Crystal record: V2TaNbO8 (P-4m2)

This crystal was derived from VNbO4 (Cm; itself made from VO2 by substitution) by relaxing it anew from a structure of space group I-4m2, then making a 1 + 1 superlattice of Nb and Ta (001) planes.

VASP relaxed the cell in PBEsol, with PBE PAW potentials (O, V_sv, Nb_sv, Ta_pv), a 520 eV cutoff, Gaussian smearing of 0.1 eV. That geometry also served for r2SCAN (VASP). A copy was also relaxed with the machine-learned potential CHGNet 0.3.0.

Computing times, on virtual CPUs of a shared server
Method | k-points | One run
PBEsol (VASP) | 8×8×3 | 2.3 min on 4 CPUs
r2SCAN (VASP) | 8×8×3 | 7.4 min on 4 CPUs
CHGNet 0.3.0 | n/a | under 1 s on 1 CPU
One run is the wall time to compute the 12-atom cell from scratch, at fixed geometry with those k-points, plus any analysis of its bands, orbitals and charges, which differs between methods.

PBEsol often misses the gap of magnetic compounds like this one. The density of states is a broadened average over interpolated bands, and can be 20% or more from the value at the Fermi level itself. The spins were started parallel, and another order may lie lower.

Formation energy (eV/atom): PBEsol gives −2.603
Spin moment per atom (μB): PBEsol gives 0.32, r2SCAN gives 0.33
Volume per atom (Å³): PBEsol gives 12.01, CHGNet 0.3.0 gives 12.75
Bulk modulus (GPa): CHGNet 0.3.0 gives 133
Density of states within 0.4 eV of E_F (states/eV per atom): PBEsol gives 0.50, r2SCAN gives 0.27

It has no band gap in PBEsol, and the states at the Fermi level are mainly V d.

At 0 K, CHGNet 0.3.0 finds no imaginary vibration in a supercell of 48 atoms.

The crystal is tetragonal (P-4m2). Its primitive cell in extended XYZ format, in Å:
12
Lattice="3.8659 0 0 0 3.8659 0 0 0 9.6453" pbc="T T T"
O 1.933 1.933 2.775
O 0 0 7.613
O 1.933 0 4.408
O 0 1.933 9.238
O 0 0 2.048
O 1.933 1.933 6.855
O 1.933 0 0.415
O 0 1.933 5.23
V 0 0 9.629
V 1.933 1.933 4.839
Ta 1.933 0 2.411
Nb 0 1.933 7.234